Relaxed structures: NbMoAlC

One point defect at a time was put into NbMoAlC: Al vacancy; Al-on-Nb antisite. The perfect cell has 32 atoms. Its lattice was held, and the atoms relaxed.

NbMoAlC (P63mc), relaxed in r2SCAN:
{"group": "P6_3mc", "cell": {"a": 3.067, "c": 13.627}, "sites": [["Al", "2b", "1/3", "2/3", 0.7457], ["C", "2a", 0, 0, 0.0043], ["Mo", "2b", "1/3", "2/3", 0.0889], ["Nb", "2b", "1/3", "2/3", 0.4112]]}

NbMoAlC (P63mc), relaxed in PBEsol:
{"group": "P6_3mc", "cell": {"a": 3.051, "c": 13.566}, "sites": [["Al", "2b", "1/3", "2/3", 0.7458], ["C", "2a", 0, 0, 0.0041], ["Mo", "2b", "1/3", "2/3", 0.0885], ["Nb", "2b", "1/3", "2/3", 0.4115]]}

A neutral Al vacancy in NbMoAlC (P63mc), 32-atom cell, relaxed in r2SCAN:
{"group": "P3m1", "cell": {"a": 6.134, "c": 13.627}, "sites": [["Al", "1c", "2/3", "1/3", 0.2451], ["Al", "3d", 0.0057, 0.5028, 0.7463], ["Al", "3d", 0.1674, 0.3349, 0.2457], ["C", "1b", "1/3", "2/3", 0.5072], ["C", "1b", "1/3", "2/3", 0.999], ["C", "3d", 0.3334, 0.1667, 0.5062], ["C", "3d", 0.3336, 0.1668, 0.0032], ["Mo", "1a", 0, 0, 0.0879], ["Mo", "1c", "2/3", "1/3", 0.5914], ["Mo", "3d", 0.0013, 0.5006, 0.0867], ["Mo", "3d", 0.168, 0.336, 0.5897], ["Nb", "1a", 0, 0, 0.4126], ["Nb", "1c", "2/3", "1/3", 0.9102], ["Nb", "3d", 0.0002, 0.5001, 0.4124], ["Nb", "3d", 0.1648, 0.3296, 0.91]]}

A neutral Al vacancy in NbMoAlC (P63mc), 32-atom cell, relaxed in PBEsol:
{"group": "P3m1", "cell": {"a": 6.101, "c": 13.566}, "sites": [["Al", "1c", "2/3", "1/3", 0.2453], ["Al", "3d", 0.0036, 0.5018, 0.7465], ["Al", "3d", 0.1673, 0.3345, 0.2459], ["C", "1b", "1/3", "2/3", 0.507], ["C", "1b", "1/3", "2/3", 0.9991], ["C", "3d", 0.3332, 0.1666, 0.5061], ["C", "3d", 0.3333, 0.1666, 0.003], ["Mo", "1a", 0, 0, 0.0874], ["Mo", "1c", "2/3", "1/3", 0.5906], ["Mo", "3d", 0.0011, 0.5006, 0.0864], ["Mo", "3d", 0.1679, 0.3358, 0.5896], ["Nb", "1a", 0, 0, 0.4129], ["Nb", "1c", "2/3", "1/3", 0.9109], ["Nb", "3d", 0.0002, 0.5001, 0.4127], ["Nb", "3d", 0.1652, 0.3303, 0.9102]]}

A neutral Al-on-Nb antisite in NbMoAlC (P63mc), 32-atom cell, relaxed in r2SCAN:
{"group": "P3m1", "cell": {"a": 6.134, "c": 13.627}, "sites": [["Al", "1a", 0, 0, 0.2457], ["Al", "1a", 0, 0, 0.9121], ["Al", "1b", "1/3", "2/3", 0.747], ["Al", "3d", 0.003, 0.5015, 0.2456], ["Al", "3d", 0.3282, 0.1641, 0.7454], ["C", "1c", "2/3", "1/3", 0.0041], ["C", "1c", "2/3", "1/3", 0.5048], ["C", "3d", 0.1627, 0.3253, 0.0021], ["C", "3d", 0.1667, 0.3333, 0.5046], ["Mo", "1a", 0, 0, 0.5893], ["Mo", "1b", "1/3", "2/3", 0.0858], ["Mo", "3d", 0.0005, 0.5002, 0.5892], ["Mo", "3d", 0.3291, 0.1645, 0.0885], ["Nb", "1b", "1/3", "2/3", 0.4118], ["Nb", "3d", 0.0042, 0.5021, 0.9127], ["Nb", "3d", 0.3337, 0.1669, 0.4116]]}

A neutral Al-on-Nb antisite in NbMoAlC (P63mc), 32-atom cell, relaxed in PBEsol:
{"group": "P3m1", "cell": {"a": 6.101, "c": 13.566}, "sites": [["Al", "1b", "1/3", "2/3", 0.2459], ["Al", "1b", "1/3", "2/3", 0.9117], ["Al", "1c", "2/3", "1/3", 0.7471], ["Al", "3d", 0.1684, 0.3368, 0.7453], ["Al", "3d", 0.3359, 0.1679, 0.2457], ["C", "1a", 0, 0, 0.0042], ["C", "1a", 0, 0, 0.5047], ["C", "3d", 0.0001, 0.5001, 0.5045], ["C", "3d", 0.0078, 0.5039, 0.0024], ["Mo", "1b", "1/3", "2/3", 0.589], ["Mo", "1c", "2/3", "1/3", 0.0855], ["Mo", "3d", 0.1686, 0.3373, 0.0883], ["Mo", "3d", 0.3338, 0.1669, 0.5886], ["Nb", "1c", "2/3", "1/3", 0.412], ["Nb", "3d", 0.1665, 0.3329, 0.4119], ["Nb", "3d", 0.3373, 0.1686, 0.9132]]}
